Tetragonal MoRu2Si from first principles

MoRu2Si was built from WRu2Si (P4/mmm) by replacing W by Mo.

Our DFT code relaxed the cell in r2SCAN, with our DFT code's soft PAW datasets, plane waves to 500 eV, Gaussian smearing of 0.1 eV. A copy was also relaxed with PBEsol (our DFT code).

Computing times, on virtual CPUs of a shared AMD EPYC server
Method | k-points | One run
r2SCAN (our DFT code) | 14×14×6 | 28 s on 1 CPU
PBEsol (our DFT code) | 14×14×6 | 22 s on 1 CPU
rSCAN (VASP) | 14×14×6 | not given
SCAN+rVV10 (VASP) | 14×14×6 | not given
HSE06 (our DFT code) | 11×11×5 | 35 s on 2 CPUs
RPA@r2SCAN (VASP) | n/a | not given
PBEsol+DMFT (w2dynamics) | 20×20×10 | not given
One run is the wall time to compute the 4-atom cell from scratch, at fixed geometry with those k-points, plus any analysis of its bands, orbitals and charges, which differs between methods. The RPA's time for a cell covers about twenty starts of its program, on the primitive cell and several k-meshes, which count as one run. DMFT's k-points and times are for primitive cells, which can have fewer atoms, and one run covers its bands and all the iterations of its loop.

The plasma energy is the unscreened one, from the bands' slopes on the Fermi surface, which was sampled on a fine grid of its own, and not on the k-mesh. It is not the plasmon's energy, which is shifted by transitions between bands. Among metals that have been measured, Drude fits to optical data mostly come within 10% of such values for simple and noble metals. They are up to about 40% lower for transition metals and their compounds, and lower still for strongly correlated ones. The mean over directions is a root mean square, and can be far from the value in any one direction: here the values in the basal plane and along c differ by a factor of up to 1.7. The product ρλ of resistivity and mean free path follows from the Fermi surface alone, which was sampled on a fine grid of its own, and not on the k-mesh. It assumes one mean free path λ for all electrons, and gives neither ρ nor λ by itself. The smaller it is, the less resistivity a thin film's or wire's surfaces add. As a guide to real films it is rough: among metals that have been measured, fits to resistivity against thickness match it for some, and are larger for most, at times tenfold. The mean over directions is a harmonic one, and can be far from the value in any one direction: here the values in the basal plane and along c differ by a factor of up to 2.7.

The crystal is tetragonal (P4/mmm). Its primitive cell in fractional coordinates:
a, b, c = 2.859, 2.859, 6.567 Å; α, β, γ = 90°, 90°, 90°
Si 0.5 0.5 0.5
Ru 0 0 0.2818
Ru 0 0 0.7182
Mo 0.5 0.5 0

Method | Formation energy (eV/atom) | Volume per atom (Å³) | Drude plasma energy (mean over directions), in eV | Resistivity times mean free path, ρλ (mean over directions), in 10⁻¹⁶ Ω m²
r2SCAN | −0.379 | 13.42 | 6.30 | 8.40
PBEsol | −0.400 | 13.28 | 6.33 | 7.89

It has no band gap in r2SCAN, and the states at the Fermi level are mainly Ru d and Mo d. It has none in HSE06 either. Dynamical mean-field theory (PBEsol+DMFT in w2dynamics; U = 3.2 eV and J = 0.53 eV on Mo d; U = 4.7 eV and J = 0.62 eV on Ru d) describes the paramagnet at 600 K. Such results depend on U and J. The paramagnet is a Fermi liquid. It has a mass enhancement of 1.1 and no large unscreened d moment.

At 0 K, PBEsol finds an imaginary vibration in a supercell of 200 atoms, which may only come from too few k-points. The RPA's numerical error is about 5 meV per atom in a crystal with a clear gap and 15 in one without, or at times three times that, so it doesn't resolve smaller differences. In RPA@r2SCAN (VASP), at the r2SCAN geometry, this crystal's formation energy from the elements is −0.328 eV/atom.